Crystal record: Ca2NiO3F (P4/nmm)

This crystal was derived from Sr2NiO3Cl (P4/nmm) by replacing Cl by F, then replacing Sr by Ca.

r2SCAN: meta-GGA DFT, gave the structure
PBEsol: plane-wave DFT, relaxed for itself
PET-OMat-S: machine-learned potential, relaxed for itself

Computing times, on virtual CPUs of a shared AMD EPYC server
Method | k-points | One run
r2SCAN | 9×9×3 | 91 s on 1 CPU
PBEsol | 9×9×3 | 50 s on 1 CPU
r2SCAN+rVV10 | 9×9×3 | 70 s on 1 CPU
HSE06 | 9×9×3 | 48 s on 12 CPUs
PET-OMat-S | n/a | under 1 s on 1 CPU
PBEsol+DMFT (w2dynamics) | 10×10×4 | not given
One run is the wall time to compute the 14-atom cell from scratch, at fixed geometry with those k-points, plus any analysis of its bands, orbitals and charges, which differs between methods. DMFT's k-points and times are for primitive cells, which can have fewer atoms, and one run covers its bands and all the iterations of its loop.

r2SCAN tends to overstate a metal's moments. r2SCAN often misses the gap of magnetic compounds like this one. Bulk Ca2NiO3F was computed with parallel spins. At its relaxed geometry under PBEsol, the lower of two antiparallel starts ends within 15 meV per magnetic atom, so the true order is left open. That test may not hold for r2SCAN, which finds much larger moments.

The crystal is tetragonal (P4/nmm). Its primitive cell in POSCAR format:
Ca2NiO3F
1.0
3.6411 0 0
0 3.6411 0
0 0 12.4964
O F Ni Ca
6 2 2 4
Direct
0.5 0 0.9217
0 0.5 0.0783
0 0 0.2578
0.5 0.5 0.7422
0.5 0.5 0.2578
0 0 0.7422
0.5 0 0.5617
0 0.5 0.4383
0.5 0 0.7682
0 0.5 0.2318
0.5 0 0.1022
0 0.5 0.8978
0.5 0 0.3775
0 0.5 0.6225

Property | r2SCAN | PBEsol | PET-OMat-S
Formation energy (eV/atom) | −2.638 | −2.410 | n/a
Spin moment per atom (μB) | 0.14 | 0.14 | n/a
Volume per atom (Å³) | 11.83 | 11.68 | 12.42
Bulk modulus (GPa) | 131 | 130 | 103

It has no band gap in r2SCAN, and the states at the Fermi level are mainly O p and Ni d. Dynamical mean-field theory (PBEsol+DMFT in w2dynamics; U = 8.9 eV and J = 0.93 eV on Ni d; a static U of 12 eV on F p and 8 eV on O p) describes the paramagnet at 600 K. Such results depend on U and J, and some true Mott insulators stay metals. The paramagnet is a metal whose quasiparticles are damped, so its mass enhancement is rough. It has a mass enhancement of 3.4 and unscreened d moments of up to 0.9 μB.

At 0 K, PBEsol finds no imaginary vibration at the zone centre, though PET-OMat-S finds it unstable, with imaginary vibration in a supercell of 56 atoms (down to 108i cm⁻¹).